Relaxed structures: TaP

A uniaxial stress strained TaP along [110]. Positive strain is tensile. The atoms and the rest of the lattice relaxed, so that the only stress is the imposed one.

TaP (I41md), relaxed in r2SCAN (our DFT code):
{"group": "I4_1md", "cell": {"a": 3.321, "c": 11.416}, "sites": [["P", "4a", 0, 0, 0.3333], ["Ta", "4a", 0, 0, 0.7499]]}

TaP (I41md), relaxed in OFR2 (VASP):
{"group": "I4_1md", "cell": {"a": 3.316, "c": 11.367}, "sites": [["P", "4a", 0, 0, 0.3331], ["Ta", "4a", 0, 0, 0.7501]]}

TaP (I41md), relaxed in LAK (VASP):
{"group": "I4_1md", "cell": {"a": 3.342, "c": 11.53}, "sites": [["P", "4a", 0, 0, 0.3334], ["Ta", "4a", 0, 0, 0.7498]]}

TaP (I41md), relaxed in HSE06 (our DFT code):
{"group": "I4_1md", "cell": {"a": 3.315, "c": 11.35}, "sites": [["P", "4a", 0, 0, 0.3331], ["Ta", "4a", 0, 0, 0.7501]]}

TaP (I41md), relaxed in HISS+SOC (our DFT code):
{"group": "I4_1md", "cell": {"a": 3.302, "c": 11.33}, "sites": [["P", "4a", 0, 0, 0.3332], ["Ta", "4a", 0, 0, 0.75]]}

TaP (I41md), -0.8% uniaxial strain along [110], relaxed in r2SCAN (our DFT code):
{"group": "Fdd2", "cell": {"a": 4.66, "b": 4.696, "c": 11.463}, "sites": [["P", "8a", 0, 0, 0.6666], ["Ta", "8a", 0, 0, 0.2502]]}

TaP (I41md), -0.8% uniaxial strain along [110], relaxed in PBEsol (our DFT code):
{"group": "Fdd2", "cell": {"a": 4.641, "b": 4.679, "c": 11.329}, "sites": [["P", "8a", 0, 0, 0.6668], ["Ta", "8a", 0, 0, 0.25]]}

TaP (I41md), -0.8% uniaxial strain along [110], relaxed in LDA (GPAW):
{"group": "Fdd2", "cell": {"a": 4.615, "b": 4.653, "c": 11.266}, "sites": [["P", "8a", 0, 0, 0.6668], ["Ta", "8a", 0, 0, 0.25]]}

TaP (I41md), -0.8% uniaxial strain along [110], relaxed in OFR2 (VASP):
{"group": "Fdd2", "cell": {"a": 4.653, "b": 4.688, "c": 11.421}, "sites": [["P", "8a", 0, 0, 0.6667], ["Ta", "8a", 0, 0, 0.2501]]}

TaP (I41md), -0.8% uniaxial strain along [110], relaxed in LAK (VASP):
{"group": "Fdd2", "cell": {"a": 4.689, "b": 4.728, "c": 11.564}, "sites": [["P", "8a", 0, 0, 0.6665], ["Ta", "8a", 0, 0, 0.2503]]}

TaP (I41md), -0.8% uniaxial strain along [110], relaxed in HSE06 (our DFT code):
{"group": "Fdd2", "cell": {"a": 4.65, "b": 4.689, "c": 11.387}, "sites": [["P", "8a", 0, 0, 0.6667], ["Ta", "8a", 0, 0, 0.2501]]}

TaP (I41md), -0.8% uniaxial strain along [110], relaxed in HISS+SOC (our DFT code):
{"group": "Fdd2", "cell": {"a": 4.632, "b": 4.67, "c": 11.37}, "sites": [["P", "8a", 0, 0, 0.6666], ["Ta", "8a", 0, 0, 0.2502]]}

TaP (I41md), +0.8% uniaxial strain along [110], relaxed in r2SCAN (our DFT code):
{"group": "Fdd2", "cell": {"a": 4.698, "b": 4.735, "c": 11.366}, "sites": [["P", "8a", 0, 0, 0.5831], ["Ta", "8a", 0, 0, 0.0001]]}

TaP (I41md), +0.8% uniaxial strain along [110], relaxed in PBEsol (our DFT code):
{"group": "Fdd2", "cell": {"a": 4.678, "b": 4.716, "c": 11.254}, "sites": [["P", "8a", 0, 0, 0.5828], ["Ta", "8a", 0, 0, 0.0004]]}

TaP (I41md), +0.8% uniaxial strain along [110], relaxed in LDA (GPAW):
{"group": "Fdd2", "cell": {"a": 4.651, "b": 4.689, "c": 11.191}, "sites": [["P", "8a", 0, 0, 0.5828], ["Ta", "8a", 0, 0, 0.0004]]}

TaP (I41md), +0.8% uniaxial strain along [110], relaxed in OFR2 (VASP):
{"group": "Fdd2", "cell": {"a": 4.69, "b": 4.728, "c": 11.323}, "sites": [["P", "8a", 0, 0, 0.583], ["Ta", "8a", 0, 0, 0.0002]]}

TaP (I41md), +0.8% uniaxial strain along [110], relaxed in LAK (VASP):
{"group": "Fdd2", "cell": {"a": 4.724, "b": 4.765, "c": 11.495}, "sites": [["P", "8a", 0, 0, 0.5833], ["Ta", "8a", 0, 0, 0.9999]]}

TaP (I41md), +0.8% uniaxial strain along [110], relaxed in HSE06 (our DFT code):
{"group": "Fdd2", "cell": {"a": 4.689, "b": 4.725, "c": 11.307}, "sites": [["P", "8a", 0, 0, 0.583], ["Ta", "8a", 0, 0, 0.0002]]}

TaP (I41md), +0.8% uniaxial strain along [110], relaxed in HISS+SOC (our DFT code):
{"group": "Fdd2", "cell": {"a": 4.671, "b": 4.707, "c": 11.285}, "sites": [["P", "8a", 0, 0, 0.5831], ["Ta", "8a", 0, 0, 0.0001]]}

TaP (I41md), +1.6% uniaxial strain along [110], relaxed in r2SCAN (our DFT code):
{"group": "Fdd2", "cell": {"a": 4.696, "b": 4.772, "c": 11.333}, "sites": [["P", "8a", 0, 0, 0.583], ["Ta", "8a", 0, 0, 0.0002]]}

TaP (I41md), +1.6% uniaxial strain along [110], relaxed in PBEsol (our DFT code):
{"group": "Fdd2", "cell": {"a": 4.678, "b": 4.754, "c": 11.21}, "sites": [["P", "8a", 0, 0, 0.5826], ["Ta", "8a", 0, 0, 0.0006]]}

TaP (I41md), +1.6% uniaxial strain along [110], relaxed in LDA (GPAW):
{"group": "Fdd2", "cell": {"a": 4.652, "b": 4.726, "c": 11.143}, "sites": [["P", "8a", 0, 0, 0.5826], ["Ta", "8a", 0, 0, 0.0006]]}

TaP (I41md), +1.6% uniaxial strain along [110], relaxed in OFR2 (VASP):
{"group": "Fdd2", "cell": {"a": 4.689, "b": 4.765, "c": 11.291}, "sites": [["P", "8a", 0, 0, 0.5829], ["Ta", "8a", 0, 0, 0.0003]]}

TaP (I41md), +1.6% uniaxial strain along [110], relaxed in LAK (VASP):
{"group": "Fdd2", "cell": {"a": 4.724, "b": 4.802, "c": 11.453}, "sites": [["P", "8a", 0, 0, 0.5832], ["Ta", "8a", 0, 0, 0]]}

TaP (I41md), +1.6% uniaxial strain along [110], relaxed in HSE06 (our DFT code):
{"group": "Fdd2", "cell": {"a": 4.688, "b": 4.763, "c": 11.27}, "sites": [["P", "8a", 0, 0, 0.5829], ["Ta", "8a", 0, 0, 0.0003]]}

TaP (I41md), +1.6% uniaxial strain along [110], relaxed in HISS+SOC (our DFT code):
{"group": "Fdd2", "cell": {"a": 4.671, "b": 4.744, "c": 11.244}, "sites": [["P", "8a", 0, 0, 0.583], ["Ta", "8a", 0, 0, 0.0002]]}

TaP (I41md), +1.6% uniaxial strain along [110], other dimensions held, relaxed in r2SCAN (our DFT code):
{"group": "Fdd2", "cell": {"a": 4.697, "b": 4.772, "c": 11.415}, "sites": [["P", "8a", 0, 0, 0.5831], ["Ta", "8a", 0, 0, 0.0001]]}

TaP (I41md), +1.6% uniaxial strain along [110], other dimensions held, relaxed in PBEsol (our DFT code):
{"group": "Fdd2", "cell": {"a": 4.679, "b": 4.754, "c": 11.289}, "sites": [["P", "8a", 0, 0, 0.5828], ["Ta", "8a", 0, 0, 0.0004]]}

TaP (I41md), +1.6% uniaxial strain along [110], other dimensions held, relaxed in LDA (GPAW):
{"group": "Fdd2", "cell": {"a": 4.652, "b": 4.726, "c": 11.228}, "sites": [["P", "8a", 0, 0, 0.5828], ["Ta", "8a", 0, 0, 0.0004]]}

TaP (I41md), +1.6% uniaxial strain along [110], other dimensions held, relaxed in OFR2 (VASP):
{"group": "Fdd2", "cell": {"a": 4.69, "b": 4.765, "c": 11.368}, "sites": [["P", "8a", 0, 0, 0.583], ["Ta", "8a", 0, 0, 0.0002]]}

TaP (I41md), +1.6% uniaxial strain along [110], other dimensions held, relaxed in LAK (VASP):
{"group": "Fdd2", "cell": {"a": 4.727, "b": 4.802, "c": 11.528}, "sites": [["P", "8a", 0, 0, 0.5833], ["Ta", "8a", 0, 0, 0.9999]]}

TaP (I41md), +1.6% uniaxial strain along [110], other dimensions held, relaxed in HSE06 (our DFT code):
{"group": "Fdd2", "cell": {"a": 4.688, "b": 4.763, "c": 11.351}, "sites": [["P", "8a", 0, 0, 0.583], ["Ta", "8a", 0, 0, 0.0002]]}

TaP (I41md), +1.6% uniaxial strain along [110], other dimensions held, relaxed in HISS+SOC (our DFT code):
{"group": "Fdd2", "cell": {"a": 4.67, "b": 4.744, "c": 11.33}, "sites": [["P", "8a", 0, 0, 0.5831], ["Ta", "8a", 0, 0, 0.0001]]}
